Crystal record: Li2RuSnO6 (Pnn2)

The starting structure is a calculated one from the Open Quantum Materials Database.

Structure relaxed by r2SCAN in our DFT code. Relaxed separately: PBEsol (our DFT code) and the machine-learned potential MACE-MPA-0.

Computing times, on virtual CPUs of a shared Intel Xeon server
Method | k-points | One run
r2SCAN (our DFT code) | 7×6×4 | 94 s on 8 CPUs
r2SCAN (VASP) | 7×6×4 | not given
PBEsol (our DFT code) | 7×6×4 | 3.1 min on 2 CPUs
r2SCAN (our DFT code, second run) | 7×6×4 | 1.7 min on 4 CPUs
HSE06 (our DFT code) | 7×6×4 | 3.4 min on 12 CPUs
MACE-MPA-0 | n/a | under 1 s on 1 CPU
PBEsol+DMFT (w2dynamics) | 8×8×4 | not given
One run is the wall time to compute the 20-atom cell from scratch, at fixed geometry with those k-points, plus any analysis of its bands, orbitals and charges, which differs between methods. DMFT's k-points and times are for primitive cells, which can have fewer atoms, and one run covers its bands and all the iterations of its loop.

r2SCAN tends to overstate a metal's moments. r2SCAN often misses the gap of magnetic compounds like this one. Bulk Li2RuSnO6 was computed with parallel spins. At its relaxed geometry under PBEsol, one antiparallel start ends about 15 meV per magnetic atom higher, and no other order was tried.

Property | Method and value
Formation energy (eV/atom) | r2SCAN gives −1.554, PBEsol gives −1.459, MACE-MPA-0 gives −1.549
Spin moment per atom (μB) | r2SCAN gives 0.20, PBEsol gives 0.19
Volume per atom (Å³) | r2SCAN gives 10.75, PBEsol gives 10.76, MACE-MPA-0 gives 11.27
Bulk modulus (GPa) | PBEsol gives 98, MACE-MPA-0 gives 88

It has no band gap in r2SCAN, and the states at the Fermi level are mainly O p and Ru d. Dynamical mean-field theory (PBEsol+DMFT in w2dynamics; U = 4.8 eV and J = 0.62 eV on Ru d; a static U of 8 eV on O p) describes the paramagnet at 600 K. Such results depend on U and J, and some true Mott insulators stay metals. The paramagnet is a bad metal, in which d electrons of Ru scatter too strongly to form quasiparticles, so it has no mass enhancement. It has unscreened d moments of up to 1.4 μB.

At 0 K, PBEsol finds no imaginary vibration at the zone centre.

The crystal is orthorhombic (Pnn2). Its primitive cell in extended XYZ format, in Å:
20
Lattice="4.9068 0 0 0 5.1895 0 0 0 8.445" pbc="T T T"
Li 0 0 0.069
Li 2.453 2.595 4.292
Li 0 2.595 3.324
Li 2.453 0 7.546
O 0.99 1.769 5.235
O 3.916 3.421 5.235
O 1.463 4.363 1.013
O 3.444 0.826 1.013
O 1.044 4.209 6.607
O 3.863 0.98 6.607
O 1.41 1.614 2.385
O 3.497 3.575 2.385
O 1.155 1.774 7.93
O 3.751 3.415 7.93
O 1.298 4.369 3.707
O 3.609 0.82 3.707
Ru 0 2.595 6.691
Ru 2.453 0 2.468
Sn 0 0 5.079
Sn 2.453 2.595 0.856